Relaxed structures: Mg4PdAu2

Films of Mg4PdAu2 with (0001) faces were cut to different thicknesses. Each has the bulk's composition, and bare surfaces. Indices refer to the conventional cell of the ordered crystal (R-3m). The in-plane lattice was held at the bulk's, and all atoms relaxed.

Mg4PdAu2 (R-3m), relaxed in SOGGA (VASP):
{"group": "R-3m", "cell": {"a": 4.504, "c": 21.791}, "sites": [["Au", "6c", 0, 0, 0.2534], ["Mg", "6c", 0, 0, 0.1274], ["Mg", "6c", 0, 0, 0.3787], ["Pd", "3a", 0, 0, 0]]}

Mg4PdAu2 (R-3m), relaxed in r2SCAN+SOC (our DFT code):
{"group": "R-3m", "cell": {"a": 4.517, "c": 21.948}, "sites": [["Au", "6c", 0, 0, 0.2521], ["Mg", "6c", 0, 0, 0.127], ["Mg", "6c", 0, 0, 0.3776], ["Pd", "3a", 0, 0, 0]]}

The (0001) surface of Mg4PdAu2 (R-3m), 7.3 Å film, relaxed in r2SCAN (our DFT code):
7
Lattice="4.5262 0 0 -2.2631 3.9198 0 0 0 18.5656" pbc="T T F"
Mg 2.263 1.307 6.561
Au 0 0 7.459
Mg 0 2.613 8.329
Pd 2.263 1.307 9.283
Mg 0 0 10.237
Au 0 2.613 11.106
Mg 2.263 1.307 12.005

The (0001) surface of Mg4PdAu2 (R-3m), 7.3 Å film, relaxed in PBEsol (our DFT code):
7
Lattice="4.5146 0 0 -2.2573 3.9097 0 0 0 18.5656" pbc="T T F"
Mg 2.257 1.303 6.559
Au 0 0 7.477
Mg 0 2.606 8.328
Pd 2.257 1.303 9.283
Mg 0 0 10.238
Au 0 2.606 11.089
Mg 2.257 1.303 12.007

The (0001) surface of Mg4PdAu2 (R-3m), 7.3 Å film, relaxed in SOGGA (VASP):
7
Lattice="4.504 0 0 -2.252 3.9005 0 0 0 18.5656" pbc="T T F"
Mg 2.252 1.3 6.564
Au 0 0 7.498
Mg 0 2.6 8.322
Pd 2.252 1.3 9.283
Mg 0 0 10.244
Au 0 2.6 11.067
Mg 2.252 1.3 12.001

The (0001) surface of Mg4PdAu2 (R-3m), 7.3 Å film, relaxed in r2SCAN+SOC (our DFT code):
7
Lattice="4.5168 0 0 -2.2584 3.9116 0 0 0 18.5656" pbc="T T F"
Mg 2.258 1.304 6.559
Au 0 0 7.473
Mg 0 2.608 8.325
Pd 2.258 1.304 9.283
Mg 0 0 10.241
Au 0 2.608 11.092
Mg 2.258 1.304 12.006

The (0001) surface of Mg4PdAu2 (R-3m), 14.6 Å film, relaxed in r2SCAN (our DFT code):
14
Lattice="4.5262 0 0 -2.2631 3.9198 0 0 0 25.8626" pbc="T T F"
Mg 2.263 1.307 6.534
Au 0 0 7.415
Mg 0 2.613 8.28
Pd 2.263 1.307 9.291
Mg 0 0 10.193
Au 0 2.613 11.039
Mg 2.263 1.307 12.066
Mg 0 2.613 13.797
Au 2.263 1.307 14.823
Mg 0 0 15.669
Pd 0 2.613 16.571
Mg 2.263 1.307 17.582
Au 0 0 18.448
Mg 0 2.613 19.328

The (0001) surface of Mg4PdAu2 (R-3m), 14.6 Å film, relaxed in PBEsol (our DFT code):
14
Lattice="4.5146 0 0 -2.2573 3.9097 0 0 0 25.8626" pbc="T T F"
Mg 2.257 1.303 6.556
Au 0 0 7.458
Mg 0 2.606 8.297
Pd 2.257 1.303 9.31
Mg 0 0 10.222
Au 0 2.606 11.034
Mg 2.257 1.303 12.075
Mg 0 2.606 13.788
Au 2.257 1.303 14.829
Mg 0 0 15.641
Pd 0 2.606 16.552
Mg 2.257 1.303 17.566
Au 0 0 18.405
Mg 0 2.606 19.307

The (0001) surface of Mg4PdAu2 (R-3m), 14.6 Å film, relaxed in SOGGA (VASP):
14
Lattice="4.504 0 0 -2.252 3.9005 0 0 0 25.8626" pbc="T T F"
Mg 2.252 1.3 6.577
Au 0 0 7.499
Mg 0 2.6 8.305
Pd 2.252 1.3 9.323
Mg 0 0 10.25
Au 0 2.6 11.027
Mg 2.252 1.3 12.084
Mg 0 2.6 13.779
Au 2.252 1.3 14.836
Mg 0 0 15.612
Pd 0 2.6 16.539
Mg 2.252 1.3 17.557
Au 0 0 18.364
Mg 0 2.6 19.285

The (0001) surface of Mg4PdAu2 (R-3m), 14.6 Å film, relaxed in r2SCAN+SOC (our DFT code):
14
Lattice="4.5168 0 0 -2.2584 3.9116 0 0 0 25.8626" pbc="T T F"
Mg 2.258 1.304 6.553
Au 0 0 7.445
Mg 0 2.608 8.288
Pd 2.258 1.304 9.305
Mg 0 0 10.213
Au 0 2.608 11.04
Mg 2.258 1.304 12.073
Mg 0 2.608 13.79
Au 2.258 1.304 14.823
Mg 0 0 15.649
Pd 0 2.608 16.558
Mg 2.258 1.304 17.574
Au 0 0 18.417
Mg 0 2.608 19.31

The (0001) surface of Mg4PdAu2 (R-3m), 21.9 Å film, relaxed in r2SCAN (our DFT code):
21
Lattice="4.5262 0 0 -2.2631 3.9198 0 0 0 33.1595" pbc="T T F"
Mg 2.263 1.307 6.529
Au 0 0 7.403
Mg 0 2.613 8.264
Pd 2.263 1.307 9.277
Mg 0 0 10.179
Au 0 2.613 11.021
Mg 2.263 1.307 12.043
Mg 0 2.613 13.78
Au 2.263 1.307 14.789
Mg 0 0 15.614
Pd 0 2.613 16.58
Mg 2.263 1.307 17.545
Au 0 0 18.371
Mg 0 2.613 19.379
Mg 0 0 21.116
Au 0 2.613 22.138
Mg 2.263 1.307 22.981
Pd 0 0 23.882
Mg 0 2.613 24.895
Au 2.263 1.307 25.756
Mg 0 0 26.631

The (0001) surface of Mg4PdAu2 (R-3m), 21.9 Å film, relaxed in PBEsol (our DFT code):
21
Lattice="4.5146 0 0 -2.2573 3.9097 0 0 0 33.1595" pbc="T T F"
Mg 2.257 1.303 6.569
Au 0 0 7.465
Mg 0 2.606 8.301
Pd 2.257 1.303 9.315
Mg 0 0 10.227
Au 0 2.606 11.037
Mg 2.257 1.303 12.074
Mg 0 2.606 13.791
Au 2.257 1.303 14.817
Mg 0 0 15.603
Pd 0 2.606 16.58
Mg 2.257 1.303 17.556
Au 0 0 18.342
Mg 0 2.606 19.369
Mg 0 0 21.085
Au 0 2.606 22.122
Mg 2.257 1.303 22.933
Pd 0 0 23.844
Mg 0 2.606 24.859
Au 2.257 1.303 25.695
Mg 0 0 26.59

The (0001) surface of Mg4PdAu2 (R-3m), 21.9 Å film, relaxed in SOGGA (VASP):
21
Lattice="4.504 0 0 -2.252 3.9005 0 0 0 33.1595" pbc="T T F"
Mg 2.252 1.3 6.606
Au 0 0 7.521
Mg 0 2.6 8.325
Pd 2.252 1.3 9.344
Mg 0 0 10.271
Au 0 2.6 11.047
Mg 2.252 1.3 12.101
Mg 0 2.6 13.798
Au 2.252 1.3 14.844
Mg 0 0 15.59
Pd 0 2.6 16.58
Mg 2.252 1.3 17.569
Au 0 0 18.316
Mg 0 2.6 19.362
Mg 0 0 21.059
Au 0 2.6 22.113
Mg 2.252 1.3 22.889
Pd 0 0 23.815
Mg 0 2.6 24.834
Au 2.252 1.3 25.639
Mg 0 0 26.554

The (0001) surface of Mg4PdAu2 (R-3m), 21.9 Å film, relaxed in r2SCAN+SOC (our DFT code):
21
Lattice="4.5168 0 0 -2.2584 3.9116 0 0 0 33.1595" pbc="T T F"
Mg 2.258 1.304 6.546
Au 0 0 7.434
Mg 0 2.608 8.275
Pd 2.258 1.304 9.291
Mg 0 0 10.201
Au 0 2.608 11.026
Mg 2.258 1.304 12.055
Mg 0 2.608 13.78
Au 2.258 1.304 14.798
Mg 0 0 15.609
Pd 0 2.608 16.58
Mg 2.258 1.304 17.551
Au 0 0 18.362
Mg 0 2.608 19.379
Mg 0 0 21.104
Au 0 2.608 22.133
Mg 2.258 1.304 22.959
Pd 0 0 23.868
Mg 0 2.608 24.885
Au 2.258 1.304 25.726
Mg 0 0 26.613
